Relaxed structures: CrNbS4

In CrNbS4, the spins of the Cr atoms were started parallel, alternating in sign from one plane of Cr to the next, or absent. Indices refer to the conventional cell of the ordered crystal (Cmmm). On the tetragonal axes of the simpler crystal in which Cr and Nb aren't told apart, (001) is of the type {001}, (010) is of the type {110} and (110) is of the type {100}. The atoms, the lattice and the sizes of the moments relaxed in each state.

CrNbS4 (Cmmm), spins ferromagnetic, unstable to distortion according to a learned potential, relaxed in PBEsol (GPAW):
{"group": "Cmmm", "cell": {"a": 8.03, "b": 8.15, "c": 3.357}, "sites": [["Cr", "2a", 0, 0, 0], ["Nb", "2c", 0, 0.5, 0.5], ["S", "4h", 0.1933, 0, 0.5], ["S", "4i", 0, 0.2883, 0]]}

CrNbS4 (Cmmm), spins alternating (001) planes, relaxed in PBEsol (GPAW):
{"group": "Cmmm", "cell": {"a": 8.093, "b": 8.147, "c": 3.303}, "sites": [["Cr", "2a", 0, 0, 0], ["Nb", "2c", 0, 0.5, 0.5], ["S", "4h", 0.1964, 0, 0.5], ["S", "4i", 0, 0.2857, 0]]}

CrNbS4 (Cmmm), spins alternating (010) planes, relaxed in PBEsol (GPAW):
{"group": "Cmmm", "cell": {"a": 8.027, "b": 8.147, "c": 3.354}, "sites": [["Cr", "2a", 0, 0, 0], ["Nb", "2c", 0, 0.5, 0.5], ["S", "4h", 0.1932, 0, 0.5], ["S", "4i", 0, 0.2881, 0]]}

CrNbS4 (started in Cmmm), spins alternating (110) planes, relaxed in PBEsol (GPAW):
{"group": "P2/m", "cell": {"a": 5.18, "b": 3.335, "c": 11.903, "beta": 90.81}, "sites": [["Cr", "1a", 0, 0, 0], ["Cr", "1c", 0, 0, 0.5], ["Nb", "2n", 0.5, 0.5, 0.75], ["S", "2m", 0.2151, 0, 0.3284], ["S", "2m", 0.2155, 0, 0.8286], ["S", "2n", 0.2644, 0.5, 0.0704], ["S", "2n", 0.2648, 0.5, 0.5703]]}

CrNbS4 (Cmmm), no spin, relaxed in PBEsol (GPAW):
{"group": "Cmmm", "cell": {"a": 8.126, "b": 8.138, "c": 3.192}, "sites": [["Cr", "2a", 0, 0, 0], ["Nb", "2c", 0, 0.5, 0.5], ["S", "4h", 0.1969, 0, 0.5], ["S", "4i", 0, 0.2805, 0]]}
